Relaxed structures: BiSbTe3

Sheets with different numbers of (100) layers were taken from layered BiSbTe3, stacked as in the bulk. Indices refer to the conventional cell of the ordered crystal (C2/m). On the hexagonal axes of the simpler crystal in which Sb and Bi aren't told apart, (100) is of the type {0001}. Each sheet stands free in vacuum, and its atoms and in-plane lattice relaxed.

BiSbTe3 (C2/m), relaxed in r2SCAN+D3(BJ) (VASP):
{"group": "C2/m", "cell": {"a": 20.945, "b": 4.333, "c": 7.523, "beta": 96.81}, "sites": [["Bi", "4i", 0.0971, 0, 0.6995], ["Sb", "4i", 0.0958, 0.5, 0.197], ["Te", "2a", 0, 0, 0], ["Te", "2d", 0, 0.5, 0.5], ["Te", "4i", 0.1779, 0, 0.3829], ["Te", "4i", 0.1788, 0.5, 0.9026]]}

A sheet of BiSbTe3 (C2/m), 1 layer, relaxed in r2SCAN+D3(BJ) (VASP):
10
Lattice="4.3142 0 0 0 7.4925 0 0 0 20.4377" pbc="T T F"
Te 0 2.424 6.513
Te 2.157 6.325 6.467
Sb 2.157 1.235 8.217
Bi 0 5.001 8.178
Te 0 0 10.219
Te 2.157 3.746 10.219
Sb 2.157 6.258 12.221
Bi 0 2.491 12.26
Te 0 5.069 13.925
Te 2.157 1.168 13.971

A sheet of BiSbTe3 (C2/m), 2 layers, relaxed in r2SCAN+D3(BJ) (VASP):
20
Lattice="4.3222 0 0 0 7.504 0 0 0 30.4676" pbc="T T F"
Te 0 2.425 6.31
Te 2.161 6.34 6.259
Sb 2.161 1.242 8.009
Bi 0 5.016 7.962
Te 2.161 3.757 9.999
Te 0 7.499 10.01
Bi 0 2.502 12.027
Sb 2.161 6.268 12.007
Te 2.161 1.179 13.737
Te 0 5.071 13.721
Te 0 0.059 16.731
Te 2.161 3.672 16.747
Bi 2.161 6.24 18.44
Sb 0 2.474 18.461
Te 2.161 1.243 20.457
Te 0 4.986 20.469
Bi 2.161 3.727 22.506
Sb 0 7.501 22.458
Te 0 2.402 24.209
Te 2.161 6.317 24.158
